Pb3MgPtTe5 (R3m)

This crystal was derived from Pb3CdSnTe5 (R3m; itself made from Pb4SnTe5 by substitution) by replacing Cd by Mg, then replacing Sn by Pt.

Our DFT code relaxed the cell in r2SCAN, with our DFT code's soft PAW datasets, plane waves to 500 eV, Gaussian smearing of 0.1 eV. A copy was also relaxed with the hybrid HSE06 (our DFT code), PBEsol (our DFT code) and r2SCAN+SOC (our DFT code).

Computing times, on virtual CPUs of a shared AMD EPYC server
Method | k-points | One run
r2SCAN (our DFT code) | 8×8×8 | 2.1 min on 2 CPUs
PBEsol (our DFT code) | 8×8×8 | 2.5 min on 1 CPU
r2SCAN+SOC (our DFT code) | 8×8×8 | 2.4 min on 8 CPUs
HSE06 (our DFT code) | 8×8×8 | 2.3 min on 16 CPUs
One run is the wall time to compute the 10-atom cell from scratch, at fixed geometry with those k-points, plus any analysis of its bands, orbitals and charges, which differs between methods.

HSE06 tends to make a metal's bands too wide and its moments too large, so a GGA is often nearer to measurement. The density of states is a broadened average over interpolated bands, and can be 20% or more from the value at the Fermi level itself.

The crystal is trigonal (R3m). Its primitive cell in POSCAR format:
Pb3MgPtTe5
1.0
2.1574 3.7367 0
-2.1574 3.7367 0
0 -2.4911 18.5619
Mg Pt Te Pb
1 1 5 3
Direct
0.2013 0.2013 0.6039
0.998 0.998 0.9939
0.689 0.689 0.0671
0.5066 0.5066 0.5199
0.0986 0.0986 0.2958
0.3087 0.3087 0.926
0.8992 0.8992 0.6975
0.6017 0.6017 0.8052
0.8015 0.8015 0.4045
0.3954 0.3954 0.1863

Method | Formation energy (eV/atom) | Volume per atom (Å³) | Density of states at E_F (states/eV per atom) | Highest phonon at Γ (cm⁻¹)
r2SCAN | −0.444 | 29.93 | 0.40 | 207
HSE06 | −0.434 | 29.66 | 0.30 | n/a
PBEsol | −0.356 | 28.87 | 0.38 | 209
r2SCAN+SOC | −0.395 | 29.91 | 0.39 | n/a

It has no band gap in r2SCAN, and the states at the Fermi level are mainly Te p and Pt d. It has none in HSE06 either. Local-orbital rev-vdW-DF2 in the program CP2K has no result, as it failed a test of convergence.

At 0 K, r2SCAN finds no imaginary vibration at the zone centre.